Relaxed structures: Ag2B

In Ag2B, a fraction x of the B atoms was replaced by C. Every composition used one cell of 12 atoms with 4 of these sites, and the atoms and the lattice relaxed.

Ag2B (Fm-3m), relaxed in r2SCAN (our DFT code):
{"group": "Fm-3m", "cell": {"a": 5.596}, "sites": [["Ag", "8c", 0.25, 0.25, 0.25], ["B", "4a", 0, 0, 0]]}

Ag2B (Fm-3m), relaxed in PBEsol (our DFT code):
{"group": "Fm-3m", "cell": {"a": 5.536}, "sites": [["Ag", "8c", 0.25, 0.25, 0.25], ["B", "4a", 0, 0, 0]]}

Ag2B (Fm-3m), relaxed in mBEEF (VASP):
{"group": "Fm-3m", "cell": {"a": 5.578}, "sites": [["Ag", "8c", 0.25, 0.25, 0.25], ["B", "4a", 0, 0, 0]]}

Ag8B3C (Pm-3m), unstable to distortion according to a learned potential, relaxed in PBEsol (our DFT code):
{"group": "Pm-3m", "cell": {"a": 5.531}, "sites": [["Ag", "8g", 0.2507, 0.2507, 0.2507], ["B", "3c", 0, 0.5, 0.5], ["C", "1a", 0, 0, 0]]}

Ag8B3C (Pm-3m), unstable to distortion according to a learned potential, relaxed in mBEEF (VASP):
{"group": "Pm-3m", "cell": {"a": 5.58}, "sites": [["Ag", "8g", 0.2514, 0.2514, 0.2514], ["B", "3c", 0, 0.5, 0.5], ["C", "1a", 0, 0, 0]]}

Ag4BC (P4/mmm), relaxed in r2SCAN (our DFT code):
{"group": "P4/mmm", "cell": {"a": 3.948, "c": 5.619}, "sites": [["Ag", "4i", 0, 0.5, 0.2528], ["B", "1d", 0.5, 0.5, 0.5], ["C", "1a", 0, 0, 0]]}

Ag4BC (P4/mmm), relaxed in mBEEF (VASP):
{"group": "P4/mmm", "cell": {"a": 3.944, "c": 5.616}, "sites": [["Ag", "4i", 0, 0.5, 0.2541], ["B", "1d", 0.5, 0.5, 0.5], ["C", "1a", 0, 0, 0]]}

Ag8BC3 (Pm-3m), unstable to distortion according to a learned potential, relaxed in PBEsol (our DFT code):
{"group": "Pm-3m", "cell": {"a": 5.532}, "sites": [["Ag", "8g", 0.2514, 0.2514, 0.2514], ["B", "1b", 0.5, 0.5, 0.5], ["C", "3d", 0, 0, 0.5]]}

Ag8BC3 (Pm-3m), unstable to distortion according to a learned potential, relaxed in mBEEF (VASP):
{"group": "Pm-3m", "cell": {"a": 5.599}, "sites": [["Ag", "8g", 0.2526, 0.2526, 0.2526], ["B", "1b", 0.5, 0.5, 0.5], ["C", "3d", 0, 0, 0.5]]}

Ag2C (Fm-3m), relaxed in r2SCAN (our DFT code):
{"group": "Fm-3m", "cell": {"a": 5.602}, "sites": [["Ag", "8c", 0.25, 0.25, 0.25], ["C", "4a", 0, 0, 0]]}

Ag2C (Fm-3m), relaxed in PBEsol (our DFT code):
{"group": "Fm-3m", "cell": {"a": 5.537}, "sites": [["Ag", "8c", 0.25, 0.25, 0.25], ["C", "4a", 0, 0, 0]]}

Ag2C (Fm-3m), relaxed in mBEEF (VASP):
{"group": "Fm-3m", "cell": {"a": 5.613}, "sites": [["Ag", "8c", 0.25, 0.25, 0.25], ["C", "4a", 0, 0, 0]]}
